Relaxed structures: Ti2SiGe

One point defect at a time was put into Ti2SiGe: Ti vacancy; Ge vacancy; Ti-on-Ge antisite. The perfect cell has 32 atoms. Its lattice was held, and the atoms relaxed.

A neutral Ti vacancy in Ti2SiGe (C2/m), 32-atom cell, relaxed in PBE:
31
Lattice="-4.1501 0 7.356 4.4595 -7.3393 0.221 4.4595 7.3393 0.221" pbc="T T T"
Ti 4.241 -3.672 0.221
Ti 4.241 3.672 0.221
Ti 4.25 0 0.298
Ge 2.098 -3.673 2.009
Ge 1.944 0 2.007
Ge 2.098 3.673 2.009
Si 4.332 -5.54 2.123
Si 4.236 -1.849 2.09
Si 4.236 1.849 2.09
Si 4.332 5.54 2.123
Ge 6.64 0 2.23
Ti 2.254 -5.516 3.94
Ti 2.089 -1.825 3.927
Ti 4.397 0 3.927
Ti 2.089 1.825 3.927
Ti 2.254 5.516 3.94
Ti 4.385 -3.661 3.965
Ti 4.385 3.661 3.965
Ge -0.038 -1.758 5.633
Si -2.198 0 5.579
Ge -0.038 1.758 5.633
Si 2.259 -3.671 5.783
Si 2.287 0 5.813
Si 2.259 3.671 5.783
Ge 4.474 -1.84 5.868
Ge 4.474 1.84 5.868
Ti -2.147 -1.822 7.435
Ti -2.147 1.822 7.435
Ti 2.301 -1.843 7.657
Ti 4.539 0 7.749
Ti 2.301 1.843 7.657

A neutral Ge vacancy in Ti2SiGe (C2/m), 32-atom cell, relaxed in PBE:
{"group": "C2/m", "cell": {"a": 8.93, "b": 14.679, "c": 8.446, "beta": 116.59}, "sites": [["Ge", "2b", 0, 0.5, 0], ["Ge", "4g", 0, 0.2538, 0], ["Ge", "4h", 0, 0.124, 0.5], ["Ge", "4h", 0, 0.3793, 0.5], ["Si", "4f", 0.25, 0.25, 0.5], ["Si", "4i", 0.231, 0, 0.488], ["Si", "8j", 0.2341, 0.1267, 0.9958], ["Ti", "4i", 0.1307, 0, 0.7635], ["Ti", "4i", 0.1409, 0.5, 0.7649], ["Ti", "8j", 0.1225, 0.1274, 0.248], ["Ti", "8j", 0.1254, 0.2515, 0.7496], ["Ti", "8j", 0.1307, 0.3769, 0.2561]]}

A neutral Ti-on-Ge antisite in Ti2SiGe (C2/m), 32-atom cell, relaxed in PBE:
{"group": "C2/m", "cell": {"a": 8.93, "b": 14.679, "c": 8.446, "beta": 116.59}, "sites": [["Ge", "2b", 0, 0.5, 0], ["Ge", "4g", 0, 0.2432, 0], ["Ge", "4h", 0, 0.1327, 0.5], ["Ge", "4h", 0, 0.3758, 0.5], ["Si", "4f", 0.25, 0.25, 0.5], ["Si", "4i", 0.2175, 0.5, 0.4854], ["Si", "8j", 0.2138, 0.1214, 0.9869], ["Ti", "2a", 0, 0, 0], ["Ti", "4i", 0.1275, 0, 0.736], ["Ti", "4i", 0.1336, 0.5, 0.7632], ["Ti", "8j", 0.1226, 0.3712, 0.2428], ["Ti", "8j", 0.1324, 0.1231, 0.2678], ["Ti", "8j", 0.1331, 0.2536, 0.7604]]}
